Relaxed structures: CuInO2

Films of CuInO2 with (11-20) faces were cut to different thicknesses. Each has the bulk's composition, and bare surfaces. The in-plane lattice was held at the bulk's, and all atoms relaxed.

CuInO2 (P63/mmc), relaxed in LDA (VASP):
{"group": "P6_3/mmc", "cell": {"a": 3.277, "c": 11.428}, "sites": [["Cu", "2c", "1/3", "2/3", 0.25], ["In", "2a", 0, 0, 0], ["O", "4f", "1/3", "2/3", 0.0922]]}

The (11-20) surface of CuInO2 (P63/mmc), 4.9 Å film, relaxed in LDA (VASP):
24
Lattice="11.4281 0 0 0 5.6756 0 0 0 16.2768" pbc="T T F"
O 6.776 1.126 6.537
O 10.366 1.126 6.537
O 1.062 4.55 6.537
O 4.652 4.55 6.537
In 0 2.838 6.586
In 5.714 2.838 6.586
Cu 8.571 1.277 6.714
Cu 2.857 4.399 6.714
In 0 0 8.138
In 5.714 0 8.138
O 1.086 1.821 8.138
O 4.628 1.821 8.138
Cu 2.857 1.933 8.138
Cu 8.571 3.742 8.138
O 6.8 3.854 8.138
O 10.342 3.854 8.138
Cu 8.571 1.277 9.562
Cu 2.857 4.399 9.562
O 6.776 1.126 9.74
O 10.366 1.126 9.74
In 0 2.838 9.691
In 5.714 2.838 9.691
O 1.062 4.55 9.74
O 4.652 4.55 9.74

The (11-20) surface of CuInO2 (P63/mmc), 6.6 Å film, relaxed in LDA (VASP):
32
Lattice="11.4281 0 0 0 5.6756 0 0 0 17.9153" pbc="T T F"
O 6.778 1.137 6.489
O 10.364 1.137 6.489
O 1.064 4.538 6.489
O 4.65 4.538 6.489
Cu 8.571 1.277 6.694
In 0 2.838 6.699
In 5.714 2.838 6.699
Cu 2.857 4.399 6.694
In 0 0 7.986
In 5.714 0 7.986
O 1.067 1.847 8.238
O 4.647 1.847 8.238
O 6.781 3.829 8.238
O 10.361 3.829 8.238
Cu 2.857 1.884 8.333
Cu 8.571 3.792 8.333
Cu 8.571 0.954 9.582
Cu 2.857 4.722 9.582
O 6.781 0.991 9.678
O 10.361 0.991 9.678
O 1.067 4.684 9.678
O 4.647 4.684 9.678
In 0 2.838 9.929
In 5.714 2.838 9.929
In 0 0 11.216
In 5.714 0 11.216
Cu 2.857 1.561 11.221
Cu 8.571 4.115 11.221
O 1.064 1.701 11.426
O 4.65 1.701 11.426
O 6.778 3.975 11.426
O 10.364 3.975 11.426

The (11-20) surface of CuInO2 (P63/mmc), 8.2 Å film, relaxed in LDA (VASP):
40
Lattice="11.4281 0 0 0 5.6756 0 0 0 19.5537" pbc="T T F"
O 6.779 1.126 6.525
O 10.364 1.126 6.525
O 1.065 4.55 6.525
O 4.649 4.55 6.525
In 0 2.838 6.625
In 5.714 2.838 6.625
Cu 8.571 1.276 6.701
Cu 2.857 4.399 6.701
In 0 0 8.073
In 5.714 0 8.073
O 1.073 1.852 8.176
O 4.641 1.852 8.176
O 6.787 3.824 8.176
O 10.355 3.824 8.176
Cu 2.857 1.911 8.264
Cu 8.571 3.765 8.264
O 6.759 0.946 9.777
O 10.383 0.946 9.777
Cu 8.571 0.974 9.777
In 0 2.838 9.777
In 5.714 2.838 9.777
O 1.045 4.73 9.777
Cu 2.857 4.701 9.777
O 4.669 4.73 9.777
Cu 2.857 1.911 11.29
Cu 8.571 3.765 11.29
O 1.073 1.852 11.377
O 4.641 1.852 11.377
O 6.787 3.824 11.377
O 10.355 3.824 11.377
In 0 0 11.481
In 5.714 0 11.481
Cu 8.571 1.276 12.853
In 0 2.838 12.929
In 5.714 2.838 12.929
Cu 2.857 4.399 12.853
O 6.779 1.126 13.028
O 10.364 1.126 13.028
O 1.065 4.55 13.028
O 4.649 4.55 13.028
